Crystal record: Gd3Rh3Zn8 (Immm)

The starting structure is that of Y3Rh3Ga8 (Immm), with Y replaced by Gd, and Ga replaced by Zn.

Method
VASP relaxed the atoms and the lattice in PBE+U, with PBE PAW potentials (Zn, Rh_pv, Gd), a 520 eV cutoff, Gaussian smearing of 0.1 eV, U = 6 eV on Gd f and 7×7×7 k-points along the computed cell's own vectors. The spins are collinear and spin–orbit coupling is left out, so no moment has an orbital part. An atom's moment is the part within a sphere round it, so the atoms' moments needn't add up to the cell's. In a test, a search of spin orders like the one below ended with antiparallel spins for three in four known antiferromagnets, and with parallel ones for seven in eight ferromagnets.

Computing times, on virtual CPUs of a shared server
Method | k-points | Work | Runs | Total CPU time
PBE+U (VASP) | 7×7×7 | 1 cell of 14 atoms, relaxed | 7 | 54 h
A total includes any relaxation, mostly from another method's geometry, and further runs for band edges, spin states, other properties or references, whose cells and meshes can differ.

The PBE+U formation energy is against the pure elements, each relaxed by the same method, and has no fitted corrections. In a test on known compounds, such values lay typically 0.05 eV per atom from measured enthalpies, and over 0.18 in one case of ten. It doesn't show whether the crystal is stable against other compounds.

Structure
The crystal is orthorhombic (Immm). Its 14-atom cell in JSON:
{"lattice_angstrom": [[4.2291, 0.0, 0.0], [-2.1145, 4.7339, 6.3817], [2.1145, -4.7339, 6.3817]], "species": ["Zn", "Zn", "Zn", "Zn", "Zn", "Zn", "Zn", "Zn", "Rh", "Rh", "Rh", "Gd", "Gd", "Gd"], "fractional": [[0.7263, 0.106, 0.6533], [0.2737, 0.894, 0.3467], [0.2737, 0.6533, 0.106], [0.7263, 0.3467, 0.894], [0.6376, 0.8157, 0.5405], [0.3624, 0.1843, 0.4595], [0.3624, 0.5405, 0.8157], [0.6376, 0.4595, 0.1843], [0.5, 0.0, 0.0], [0.7704, 0.7704, 0.2296], [0.2296, 0.2296, 0.7704], [0.0, 0.5, 0.5], [0.0, 0.1602, 0.1602], [0.0, 0.8398, 0.8398]]}

Spin moments in μB, in the same order of atoms:
PBE+U: 0.01 0.01 0.01 0.01 0.00 0.00 0.00 0.00 −0.09 −0.06 −0.06 6.97 6.93 6.93

Results
Net spin moment of the 14-atom cell: PBE+U gives 21.89 μB
Formation energy: PBE+U gives −0.462 eV/atom
Volume: PBE+U gives 18.25 Å³ per atom

In PBE+U the state given has parallel spins, and no gap or one of under 0.1 eV. Its spins started with sizes of 7 μB on Gd. The crystal was first relaxed from a start with parallel spins, and two other patterns of signs were then tried at that geometry. The first state is the one given. The nearest other had antiparallel spins that cancel, and lay 2 meV per atom of Gd above it. So small a difference leaves the true order open. The relaxation kept the symmetry of the atoms and their starting spins. Any distortions of under 0.02 Å were then averaged out.